Relaxed structures: Ta3CrAl2C2

In Ta3CrAl2C2, every Ta atom was replaced by Zr or Nb. Each began in the structure of Ta3CrAl2C2, and the atoms and the lattice relaxed within its symmetry.

Ta3CrAl2C2 (P3m1), relaxed in PBEsol:
{"group": "P3m1", "cell": {"a": 3.027, "c": 13.454}, "sites": [["Al", "1a", 0, 0, 0.6869], ["Al", "1b", "1/3", "2/3", 0.1661], ["C", "1c", "2/3", "1/3", 0.4258], ["C", "1c", "2/3", "1/3", 0.9045], ["Cr", "1b", "1/3", "2/3", 0.835], ["Ta", "1a", 0, 0, 0.3319], ["Ta", "1a", 0, 0, 0.9995], ["Ta", "1b", "1/3", "2/3", 0.5195]]}

Ta3CrAl2C2 (P3m1), relaxed in HSEsol:
{"group": "P3m1", "cell": {"a": 3.019, "c": 13.354}, "sites": [["Al", "1a", 0, 0, 0.6886], ["Al", "1b", "1/3", "2/3", 0.1658], ["C", "1c", "2/3", "1/3", 0.4265], ["C", "1c", "2/3", "1/3", 0.9027], ["Cr", "1b", "1/3", "2/3", 0.8344], ["Ta", "1a", 0, 0, 0.3328], ["Ta", "1a", 0, 0, 0.9986], ["Ta", "1b", "1/3", "2/3", 0.52]]}

Zr3CrAl2C2 (P3m1), spin-polarized, relaxed in HSEsol (doubtful):
{"group": "P3m1", "cell": {"a": 3.219, "c": 14.071}, "sites": [["Al", "1a", 0, 0, 0.6864], ["Al", "1b", "1/3", "2/3", 0.1659], ["C", "1c", "2/3", "1/3", 0.4259], ["C", "1c", "2/3", "1/3", 0.9027], ["Cr", "1b", "1/3", "2/3", 0.8392], ["Zr", "1a", 0, 0, 0.3363], ["Zr", "1a", 0, 0, 0.9963], ["Zr", "1b", "1/3", "2/3", 0.5166]]}

Nb3CrAl2C2 (P3m1), relaxed in HSE06:
{"group": "P3m1", "cell": {"a": 3.047, "c": 13.405}, "sites": [["Al", "1a", 0, 0, 0.6881], ["Al", "1b", "1/3", "2/3", 0.1659], ["C", "1c", "2/3", "1/3", 0.4267], ["C", "1c", "2/3", "1/3", 0.9024], ["Cr", "1b", "1/3", "2/3", 0.8346], ["Nb", "1a", 0, 0, 0.3337], ["Nb", "1a", 0, 0, 0.9982], ["Nb", "1b", "1/3", "2/3", 0.5197]]}

Nb3CrAl2C2 (P3m1), relaxed in HSEsol:
{"group": "P3m1", "cell": {"a": 3.03, "c": 13.343}, "sites": [["Al", "1a", 0, 0, 0.6884], ["Al", "1b", "1/3", "2/3", 0.1658], ["C", "1c", "2/3", "1/3", 0.4268], ["C", "1c", "2/3", "1/3", 0.9021], ["Cr", "1b", "1/3", "2/3", 0.8345], ["Nb", "1a", 0, 0, 0.3336], ["Nb", "1a", 0, 0, 0.9981], ["Nb", "1b", "1/3", "2/3", 0.5199]]}

Zr3CrAl2C2 (P3m1), held on the lattice of Ta3CrAl2C2, relaxed in PBEsol:
{"group": "P3m1", "cell": {"a": 3.027, "c": 13.454}, "sites": [["Al", "1a", 0, 0, 0.6917], ["Al", "1b", "1/3", "2/3", 0.1646], ["C", "1c", "2/3", "1/3", 0.4292], ["C", "1c", "2/3", "1/3", 0.8971], ["Cr", "1b", "1/3", "2/3", 0.83], ["Zr", "1a", 0, 0, 0.3331], ["Zr", "1a", 0, 0, 0.997], ["Zr", "1b", "1/3", "2/3", 0.5265]]}

Zr3CrAl2C2 (P3m1), held on the lattice of Ta3CrAl2C2, relaxed in HSE06:
{"group": "P3m1", "cell": {"a": 3.037, "c": 13.421}, "sites": [["Al", "1a", 0, 0, 0.6926], ["Al", "1b", "1/3", "2/3", 0.1643], ["C", "1c", "2/3", "1/3", 0.4293], ["C", "1c", "2/3", "1/3", 0.8961], ["Cr", "1b", "1/3", "2/3", 0.8303], ["Zr", "1a", 0, 0, 0.334], ["Zr", "1a", 0, 0, 0.9954], ["Zr", "1b", "1/3", "2/3", 0.5272]]}

Zr3CrAl2C2 (P3m1), held on the lattice of Ta3CrAl2C2, relaxed in HSEsol:
{"group": "P3m1", "cell": {"a": 3.019, "c": 13.355}, "sites": [["Al", "1a", 0, 0, 0.6927], ["Al", "1b", "1/3", "2/3", 0.1643], ["C", "1c", "2/3", "1/3", 0.4295], ["C", "1c", "2/3", "1/3", 0.8958], ["Cr", "1b", "1/3", "2/3", 0.8299], ["Zr", "1a", 0, 0, 0.334], ["Zr", "1a", 0, 0, 0.9955], ["Zr", "1b", "1/3", "2/3", 0.5275]]}
